Relaxed structures: AgNO3

One point defect at a time was put into AgNO3: N vacancy; O vacancy. The perfect cell has 30 atoms. Its lattice was held, and the atoms relaxed.

A neutral N vacancy in AgNO3 (R-3c), 30-atom cell, spin-polarized, relaxed in HSE06:
29
Lattice="2.6119 1.508 5.901 -5.2239 -3.016 5.901 7.8358 -4.524 0" pbc="T T T"
O 5.266 -2.807 1.244
O 4.155 -3.441 1.643
O 6.361 -3.428 1.614
Ag 5.121 -5.524 2.61
Ag 2.737 -1.623 2.802
O 0.708 -1.005 4.339
O 3.343 -5.486 4.481
N 7.839 -4.513 4.45
O 8.365 -3.385 4.461
O 1.372 -4.635 4.615
O 6.606 -4.629 4.566
N 2.605 -4.489 4.583
O 3.101 -3.352 4.66
Ag -0.015 -2.915 5.704
Ag 5.304 -2.965 5.831
O 1.959 -0.449 7.286
O -3.161 -2.565 7.402
O 1.814 -2.593 7.438
N 2.507 -1.555 7.401
N -2.517 -1.503 7.428
O -1.272 -1.524 7.418
O 4.723 -4.934 7.469
O 3.744 -1.64 7.48
Ag 2.612 -4.596 8.699
O 0.611 -4.052 10.148
O -1.297 -3.057 10.224
N -0.048 -3 10.255
O 0.509 -1.908 10.402
Ag -2.558 -1.478 11.682

A neutral N vacancy in AgNO3 (R-3c), 30-atom cell, spin-polarized, relaxed in PBEsol:
29
Lattice="2.548 1.4711 5.6979 -5.096 -2.9422 5.6979 7.644 -4.4132 0" pbc="T T T"
O 5.2 -2.612 1.028
O 6.364 -3.152 1.434
O 4.091 -3.287 1.56
Ag 4.961 -5.304 2.418
Ag 2.777 -1.626 2.712
O 3.235 -5.446 4.212
O 0.683 -1.077 4.178
O 3.743 -0.025 4.235
O 1.274 -4.495 4.337
O 8.183 -3.314 4.316
N -0.013 -0.038 4.275
O 6.371 -4.538 4.351
N 2.534 -4.407 4.355
O -2.047 -3.324 4.478
O 3.083 -3.284 4.513
Ag -0.003 -2.903 5.61
Ag 5.241 -2.934 5.725
O 1.88 -0.368 7.087
O 4.541 -4.8 7.165
O -3.105 -2.569 7.196
O 1.751 -2.545 7.231
O 3.703 -1.566 7.202
N -2.473 -1.482 7.187
O -1.21 -1.476 7.2
N 2.449 -1.49 7.176
Ag 2.513 -4.524 8.457
O 0.555 -4.02 9.839
N -0.078 -2.939 9.982
Ag 5.116 -5.856 11.341

A neutral N vacancy in AgNO3 (R-3c), 30-atom cell, spin-polarized, relaxed in r2SCAN:
29
Lattice="2.5786 1.4888 5.6795 -5.1573 -2.9776 5.6795 7.7359 -4.4663 0" pbc="T T T"
O 5.225 -2.696 1.118
O 4.099 -3.361 1.548
O 6.354 -3.314 1.508
Ag 5.045 -5.437 2.433
Ag 2.765 -1.619 2.607
O 0.766 -1.006 4.181
O 3.82 -0.064 4.194
O 3.357 -5.433 4.302
N -0.004 -0.027 4.303
O 6.49 -4.679 4.4
O 1.34 -4.621 4.39
N 2.585 -4.444 4.392
O -2.136 -3.298 4.368
O 8.193 -3.323 4.356
O 3.055 -3.283 4.492
Ag -0.03 -2.936 5.469
Ag 5.267 -2.944 5.581
N 2.467 -1.537 7.14
O 1.945 -0.399 7.054
O 4.705 -4.818 7.214
O 1.735 -2.563 7.183
O -3.175 -2.525 7.193
O 3.716 -1.66 7.188
O -1.221 -1.556 7.183
N -2.476 -1.483 7.194
Ag 2.567 -4.572 8.334
O 0.629 -3.972 9.804
N -0.076 -2.935 9.904
Ag 5.17 -5.916 11.25

A neutral O vacancy in AgNO3 (R-3c), 30-atom cell, relaxed in HSE06:
29
Lattice="2.6119 1.508 5.901 -5.2239 -3.016 5.901 7.8358 -4.524 0" pbc="T T T"
O 4.76 -2.236 1.178
N 5.328 -3.318 1.289
Ag 2.595 -1.535 2.976
Ag -2.674 -1.583 3.161
O 5.767 -1.216 4.173
O 1.442 -4.31 4.341
O 3.412 -3.447 4.343
N 2.676 -4.442 4.444
O 8.555 -3.526 4.352
N 0.02 -0.022 4.428
O 6.612 -4.461 4.456
O 0.566 -1.141 4.46
O 3.168 -5.566 4.643
Ag -0.017 -3.014 5.986
Ag 5.223 -2.951 5.999
Ag 2.245 -6.768 6.795
O -3.375 -2.573 7.241
O 2.09 -2.602 7.273
O 3.863 -1.38 7.325
N 5.108 -6.03 7.364
O 7.228 -2.81 7.384
O -1.496 -1.533 7.364
N 2.615 -1.473 7.356
O 4.5 -4.949 7.478
O 1.922 -0.46 7.463
Ag 2.687 -4.49 9.085
O -1.184 -2.946 10.025
N 0.036 -3.086 10.082
O 0.783 -2.087 10.139

A neutral O vacancy in AgNO3 (R-3c), 30-atom cell, relaxed in PBEsol:
29
Lattice="2.548 1.4711 5.6979 -5.096 -2.9422 5.6979 7.644 -4.4132 0" pbc="T T T"
N 5.175 -3.167 1.305
O 4.618 -2.047 1.278
Ag 2.584 -1.512 2.741
Ag -2.62 -1.525 2.988
O 5.719 -1.212 4.087
O 1.339 -4.263 4.16
O 3.307 -3.323 4.184
N 2.591 -4.356 4.285
O 8.333 -3.374 4.275
O 0.645 -1.137 4.284
N 0.04 -0.029 4.309
O 6.415 -4.428 4.353
O 3.125 -5.475 4.517
Ag -0.028 -2.971 5.686
Ag 5.112 -2.923 5.713
Ag 2.14 -6.478 6.64
O 1.977 -2.583 7.009
O -3.356 -2.507 6.99
O 3.811 -1.399 7.027
N 5.017 -5.884 7.128
O -1.384 -1.587 7.147
N 2.542 -1.451 7.072
O 6.984 -2.702 7.162
O 1.874 -0.404 7.176
O 4.481 -4.748 7.251
Ag 2.598 -4.424 8.608
O -1.198 -2.948 9.731
N 0.04 -3.023 9.767
O 0.75 -1.971 9.789

A neutral O vacancy in AgNO3 (R-3c), 30-atom cell, relaxed in r2SCAN:
29
Lattice="2.5786 1.4888 5.6795 -5.1573 -2.9776 5.6795 7.7359 -4.4663 0" pbc="T T T"
O 4.576 -2.224 1.102
N 5.211 -3.285 1.266
Ag 2.592 -1.494 2.858
Ag -2.612 -1.558 3.115
O 5.62 -1.271 3.912
O 1.395 -4.258 4.144
O 3.408 -3.431 4.113
N 2.636 -4.413 4.254
O 6.538 -4.349 4.269
O 8.531 -3.465 4.285
O 0.569 -1.16 4.318
N 0.059 -0.011 4.301
O 3.115 -5.551 4.505
Ag -0.017 -3.03 5.82
Ag 5.138 -2.92 5.765
Ag 2.185 -6.636 6.597
O 2.11 -2.577 6.934
O -3.328 -2.534 6.997
N 2.592 -1.414 7.024
O 3.848 -1.273 6.973
N 5.068 -5.926 7.119
O 7.114 -2.837 7.114
O -1.423 -1.486 7.099
O 1.855 -0.42 7.153
O 4.463 -4.83 7.256
Ag 2.597 -4.489 8.697
N 0.023 -3.062 9.685
O -1.2 -2.85 9.709
O 0.843 -2.105 9.738
